Relaxed structures: Sr2HfRuO6

In Sr2HfRuO6, every Ru atom was replaced by Ti, Sn, Ta or Pb. Each began in the structure of Sr2HfRuO6, and the atoms and the lattice relaxed within its symmetry.

Sr2HfRuO6 (C2/m), spin-polarized, relaxed in LDA (SIESTA):
{"group": "C2/m", "cell": {"a": 9.663, "b": 5.568, "c": 5.633, "beta": 125.46}, "sites": [["Hf", "2b", 0, 0.5, 0], ["O", "4i", 0.2452, 0, 0.8013], ["O", "8j", 0.0296, 0.2458, 0.2842], ["Ru", "2c", 0, 0, 0.5], ["Sr", "4i", 0.2486, 0.5, 0.7449]]}

Sr2HfTiO6 (C2/m), relaxed in PBE (VASP):
{"group": "C2/m", "cell": {"a": 9.843, "b": 5.694, "c": 5.716, "beta": 125.38}, "sites": [["Hf", "2b", 0, 0.5, 0], ["O", "4i", 0.2439, 0, 0.7995], ["O", "8j", 0.0293, 0.2445, 0.2856], ["Sr", "4i", 0.2495, 0.5, 0.7455], ["Ti", "2c", 0, 0, 0.5]]}

Sr2HfTiO6 (C2/m), relaxed in LDA (SIESTA):
{"group": "C2/m", "cell": {"a": 9.64, "b": 5.567, "c": 5.613, "beta": 125.45}, "sites": [["Hf", "2b", 0, 0.5, 0], ["O", "4i", 0.2433, 0, 0.8024], ["O", "8j", 0.0314, 0.2442, 0.2882], ["Sr", "4i", 0.2492, 0.5, 0.745], ["Ti", "2c", 0, 0, 0.5]]}

Sr2HfSnO6 (C2/m), relaxed in LDA (SIESTA):
{"group": "C2/m", "cell": {"a": 9.851, "b": 5.683, "c": 5.739, "beta": 125.59}, "sites": [["Hf", "2b", 0, 0.5, 0], ["O", "4i", 0.249, 0.5, 0.1711], ["O", "8j", 0.0432, 0.251, 0.2922], ["Sn", "2c", 0, 0, 0.5], ["Sr", "4i", 0.2496, 0.5, 0.7406]]}

Sr2HfTaO6 (C2/m), relaxed in PBE (VASP):
{"group": "C2/m", "cell": {"a": 9.994, "b": 5.78, "c": 5.803, "beta": 125.41}, "sites": [["Hf", "2b", 0, 0.5, 0], ["O", "4i", 0.2464, 0, 0.8018], ["O", "8j", 0.0291, 0.2469, 0.2826], ["Sr", "4i", 0.2496, 0.5, 0.7452], ["Ta", "2c", 0, 0, 0.5]]}

Sr2HfTaO6 (C2/m), relaxed in LDA (SIESTA):
{"group": "C2/m", "cell": {"a": 9.789, "b": 5.648, "c": 5.698, "beta": 125.48}, "sites": [["Hf", "2b", 0, 0.5, 0], ["O", "4i", 0.246, 0, 0.8056], ["O", "8j", 0.0317, 0.2467, 0.2858], ["Sr", "4i", 0.2495, 0.5, 0.7446], ["Ta", "2c", 0, 0, 0.5]]}

Sr2HfPbO6 (C2/m), relaxed in LDA (SIESTA):
{"group": "C2/m", "cell": {"a": 10.002, "b": 5.777, "c": 5.844, "beta": 125.38}, "sites": [["Hf", "2b", 0, 0.5, 0], ["O", "4i", 0.2417, 0.5, 0.3362], ["O", "8j", 0.0546, 0.2559, 0.8128], ["Pb", "2c", 0, 0, 0.5], ["Sr", "4i", 0.2493, 0, 0.2347]]}

Sr2HfPbO6 (C2/m), held on the lattice of Sr2HfRuO6, relaxed in PBE (VASP):
{"group": "C2/m", "cell": {"a": 9.866, "b": 5.698, "c": 5.736, "beta": 125.4}, "sites": [["Hf", "2b", 0, 0.5, 0], ["O", "4i", 0.244, 0.5, 0.1488], ["O", "8j", 0.0538, 0.2548, 0.2977], ["Pb", "2c", 0, 0, 0.5], ["Sr", "4i", 0.2494, 0.5, 0.737]]}

Sr2HfPbO6 (C2/m), held on the lattice of Sr2HfRuO6, relaxed in LDA (SIESTA):
{"group": "C2/m", "cell": {"a": 9.663, "b": 5.568, "c": 5.633, "beta": 125.46}, "sites": [["Hf", "2b", 0, 0.5, 0], ["O", "4i", 0.2434, 0.5, 0.1446], ["O", "8j", 0.0574, 0.2554, 0.3005], ["Pb", "2c", 0, 0, 0.5], ["Sr", "4i", 0.2492, 0.5, 0.737]]}
